KLiMn3O7 (Fmmm)

The starting structure is that of NaLiTi3O7 (Fmmm), with Ti replaced by Mn, and Na replaced by K.

Method
VASP relaxed the atoms and the lattice in PBE+U, with PBE PAW potentials (Li_sv, O, K_sv, Mn_pv), a 520 eV cutoff, Gaussian smearing of 0.05 eV, U = 3.9 eV on Mn d and 5×5×5 k-points along the computed cell's own vectors. r2SCAN was run once at that geometry, with no U, from the same starting spins. The spins are collinear and spin–orbit coupling is left out, so no moment has an orbital part. An atom's moment is the part within a sphere round it, so the atoms' moments needn't add up to the cell's. In a test, such moments on V to Ni lay typically 0.2 to 0.4 μB from measured ordered moments. In a test, a search of spin orders like the one below ended with antiparallel spins for three in four known antiferromagnets, and with parallel ones for seven in eight ferromagnets.

Computing times, on virtual CPUs of a shared Intel Xeon server
Method | k-points | Work | Runs | Total CPU time
PBE+U (VASP) | 5×5×5 | 1 cell of 24 atoms, relaxed | 4 | 2.7 h
r2SCAN (VASP) | 5×5×5 | 1 cell of 24 atoms, fixed geometry | 1 | 70 min
A total includes any relaxation, mostly from another method's geometry, and further runs for band edges, spin states, other properties or references, whose cells and meshes can differ.

The PBE+U formation energy is against the pure elements, each relaxed by the same method but with no U on Mn. It includes the fitted corrections of Wang et al. (2021) that the Materials Project uses: −0.687 eV for each O and −1.668 eV for each Mn. In a test on known compounds, such values lay typically 0.05 eV per atom from measured enthalpies, and over 0.18 in one case of ten. It doesn't show whether the crystal is stable against other compounds.

Results
Net spin moment of the 24-atom cell: PBE+U gives 18.00 μB, r2SCAN gives 18.00 μB
Formation energy: PBE+U gives −1.963 eV/atom
Volume: PBE+U gives 10.93 Å³ per atom

In PBE+U the state given has parallel spins, and a gap at the computed k-points. Its spins started with sizes of 5 μB on Mn. The crystal was first relaxed from a start with parallel spins, and two other patterns of signs were then tried at that geometry. The first state is the one given. The nearest other had antiparallel spins that don't cancel, with a net moment of 12.00 μB for this cell, and lay 12 meV per atom of Mn above it. An order that wasn't tried may lie lower. The relaxation kept the symmetry of the atoms and their starting spins. Any distortions of under 0.02 Å were then averaged out.

Structure
The crystal is orthorhombic (Fmmm). Its 24-atom cell in POSCAR format:
KLiMn3O7
1.0
5.723 0 0
-2.8615 -5.6941 0
-2.8615 0 -8.0473
Li O K Mn
2 14 2 6
Direct
0.3116 0 0.6232
0.6884 0 0.3768
0.1014 0.7257 0.4771
0.3757 0.2743 0.4771
0.8986 0.2743 0.5229
0.6243 0.7257 0.5229
0.3682 0.5 0.7364
0.8682 0.5 0.7364
0.6318 0.5 0.2636
0.1318 0.5 0.2636
0.1023 0 0.7704
0.668 0 0.7704
0.8977 0 0.2296
0.332 0 0.2296
0.1519 0.3038 0
0.8481 0.6962 0
0.3713 0.7427 0
0.6287 0.2573 0
0.25 0.5 0.5
0.75 0.5 0.5
0.0116 0.25 0.7731
0.7615 0.75 0.7731
0.9884 0.75 0.2269
0.2385 0.25 0.2269

Spin moments in μB, in the same order of atoms:
PBE+U: 0.00 0.00 −0.10 −0.10 −0.10 −0.10 −0.04 −0.04 −0.04 −0.04 −0.12 −0.12 −0.12 −0.12 −0.06 −0.06 0.00 0.00 3.11 3.11 3.18 3.18 3.18 3.18
r2SCAN: 0.00 0.00 −0.02 −0.02 −0.02 −0.02 0.04 0.04 0.04 0.04 −0.02 −0.02 −0.02 −0.02 0.06 0.06 0.00 0.00 2.88 2.88 2.91 2.91 2.91 2.91